KNaMnO3 (Cmcm)

The starting structure is that of KNaTiO3 (C2/c), with Ti replaced by Mn.

Method
VASP relaxed the atoms and the lattice in PBE+U, with PBE PAW potentials (O, Na_pv, K_sv, Mn_pv), a 520 eV cutoff, Gaussian smearing of 0.05 eV, U = 3.9 eV on Mn d and 4×4×2 k-points along the computed cell's own vectors. r2SCAN was run once at that geometry, with no U, from the same starting spins. The spins are collinear and spin–orbit coupling is left out, so no moment has an orbital part. An atom's moment is the part within a sphere round it, so the atoms' moments needn't add up to the cell's. In a test, such moments on V to Ni lay typically 0.2 to 0.4 μB from measured ordered moments. In a test, a search of spin orders like the one below ended with antiparallel spins for three in four known antiferromagnets, and with parallel ones for seven in eight ferromagnets.

Computing times, on virtual CPUs of a shared Intel Xeon server
Method | k-points | Work | Runs | Total CPU time
PBE+U (VASP) | 4×4×2 | 1 cell of 24 atoms, relaxed | 8 | 3.9 h
r2SCAN (VASP) | 4×4×2 | 1 cell of 24 atoms, fixed geometry | 1 | 78 min
A total includes any relaxation, mostly from another method's geometry, and further runs for band edges, spin states, other properties or references, whose cells and meshes can differ.

The PBE+U formation energy is against the pure elements, each relaxed by the same method but with no U on Mn. It includes the fitted corrections of Wang et al. (2021) that the Materials Project uses: −0.687 eV for each O and −1.668 eV for each Mn. In a test on known compounds, such values lay typically 0.05 eV per atom from measured enthalpies, and over 0.18 in one case of ten. It doesn't show whether the crystal is stable against other compounds.

Structure
The crystal is orthorhombic (Cmcm). Its 24-atom cell in JSON:
{"lattice_angstrom": [[-0.3552, 0.0, 5.5013], [2.898, -5.4017, 0.1871], [8.694, 5.4017, 0.5614]], "species": ["O", "O", "O", "O", "O", "O", "O", "O", "O", "O", "O", "O", "Na", "Na", "Na", "Na", "K", "K", "K", "K", "Mn", "Mn", "Mn", "Mn"], "fractional": [[0.5, 0.1081, 0.1081], [0.0, 0.1081, 0.1081], [0.0, 0.3919, 0.3919], [0.5, 0.3919, 0.3919], [0.25, 0.6904, 0.1032], [0.75, 0.8096, 0.3968], [0.5, 0.6081, 0.6081], [0.0, 0.6081, 0.6081], [0.0, 0.8919, 0.8919], [0.5, 0.8919, 0.8919], [0.25, 0.1904, 0.6032], [0.75, 0.3096, 0.8968], [0.25, 0.374, 0.2087], [0.75, 0.126, 0.2913], [0.25, 0.874, 0.7087], [0.75, 0.626, 0.7913], [0.25, 0.9006, 0.3665], [0.75, 0.5994, 0.1335], [0.25, 0.4006, 0.8665], [0.75, 0.0994, 0.6335], [0.75, 0.5627, 0.4791], [0.25, 0.9373, 0.0209], [0.75, 0.0627, 0.9791], [0.25, 0.4373, 0.5209]]}

Spin moments in μB, in the same order of atoms:
PBE+U: 0.00 0.00 0.00 0.00 −0.01 −0.01 0.00 0.00 0.00 0.00 0.01 0.01 0.00 0.00 0.00 0.00 0.00 0.00 0.00 0.00 2.97 2.97 −2.97 −2.97
r2SCAN: 0.00 0.00 0.00 0.00 0.07 0.07 0.00 0.00 0.00 0.00 −0.07 −0.07 0.00 0.00 0.00 0.00 0.00 0.00 0.00 0.00 2.72 2.72 −2.72 −2.72

Results
Net spin moment of the 24-atom cell: PBE+U gives 0.00 μB, r2SCAN gives 0.00 μB
Formation energy: PBE+U gives −1.849 eV/atom
Volume: PBE+U gives 14.41 Å³ per atom

In PBE+U the state given has antiparallel spins that cancel, and a gap at the computed k-points. Its spins started with sizes of 5 μB on Mn. The cell was doubled to hold this order. The crystal was first relaxed from a start with parallel spins, and two other patterns of signs were then tried at that geometry. The lower lay 2 meV per atom of Mn below the first state, so it was relaxed in its turn and is the one given. The first had parallel spins, with a net moment of 12.00 μB for this cell. So small a difference leaves the true order open. The relaxation kept the symmetry of the atoms and their starting spins. Any distortions of under 0.02 Å were then averaged out. The crystal started in the space group C2/c and ended in Cmcm. That change may belong to this one state at 0 K, and need not be seen in a sample.